Relaxed structures: Cd

Superlattices of Cd and Ag were built with (0001) interfaces. Each has n planes of Cd and then n of Ag, and n was varied. Each stands free: its atoms and lattice relaxed, so the two kinds of layer share one in-plane lattice. The two pure crystals are given unstrained, in the same structure.

Cd (P63/mmc), relaxed in PBE (VASP):
{"group": "P6_3/mmc", "cell": {"a": 3.035, "c": 5.692}, "sites": [["Cd", "2c", "1/3", "2/3", 0.25]]}

Cd (P63/mmc), relaxed in LDA (Quantum ESPRESSO):
{"group": "P6_3/mmc", "cell": {"a": 2.915, "c": 5.373}, "sites": [["Cd", "2c", "1/3", "2/3", 0.25]]}

Cd (P63/mmc), relaxed in r2SCAN+D3(BJ) (GPAW):
{"group": "P6_3/mmc", "cell": {"a": 2.961, "c": 5.512}, "sites": [["Cd", "2c", "1/3", "2/3", 0.25]]}

CdAg (P-6m2), 1 + 1 superlattice, relaxed in PBE (VASP):
{"group": "P-6m2", "cell": {"a": 3.074, "c": 4.789}, "sites": [["Ag", "1a", 0, 0, 0], ["Cd", "1d", "1/3", "2/3", 0.5]]}

CdAg (P-6m2), 1 + 1 superlattice, relaxed in LDA (Quantum ESPRESSO):
{"group": "P-6m2", "cell": {"a": 2.946, "c": 4.635}, "sites": [["Ag", "1a", 0, 0, 0], ["Cd", "1d", "1/3", "2/3", 0.5]]}

CdAg (P-6m2), 1 + 1 superlattice, relaxed in r2SCAN+D3(BJ) (GPAW):
{"group": "P-6m2", "cell": {"a": 2.998, "c": 4.713}, "sites": [["Ag", "1a", 0, 0, 0], ["Cd", "1d", "1/3", "2/3", 0.5]]}

CdAg (P-3m1), 2 + 2 superlattice, relaxed in PBE (VASP):
{"group": "P-3m1", "cell": {"a": 3.057, "c": 9.779}, "sites": [["Ag", "2d", "1/3", "2/3", 0.8821], ["Cd", "2d", "1/3", "2/3", 0.3639]]}

CdAg (P-3m1), 2 + 2 superlattice, relaxed in LDA (Quantum ESPRESSO):
{"group": "P-3m1", "cell": {"a": 2.938, "c": 9.383}, "sites": [["Ag", "2d", "1/3", "2/3", 0.8809], ["Cd", "2d", "1/3", "2/3", 0.3656]]}

CdAg (P-6m2), 3 + 3 superlattice, relaxed in PBE (VASP):
{"group": "P-6m2", "cell": {"a": 3.06, "c": 14.68}, "sites": [["Ag", "1c", "1/3", "2/3", 0], ["Ag", "2g", 0, 0, 0.1573], ["Cd", "1b", 0, 0, 0.5], ["Cd", "2h", "1/3", "2/3", 0.3206]]}

CdAg (P-6m2), 3 + 3 superlattice, relaxed in LDA (Quantum ESPRESSO):
{"group": "P-6m2", "cell": {"a": 2.935, "c": 14.15}, "sites": [["Ag", "1c", "1/3", "2/3", 0], ["Ag", "2g", 0, 0, 0.1582], ["Cd", "1b", 0, 0, 0.5], ["Cd", "2h", "1/3", "2/3", 0.3215]]}
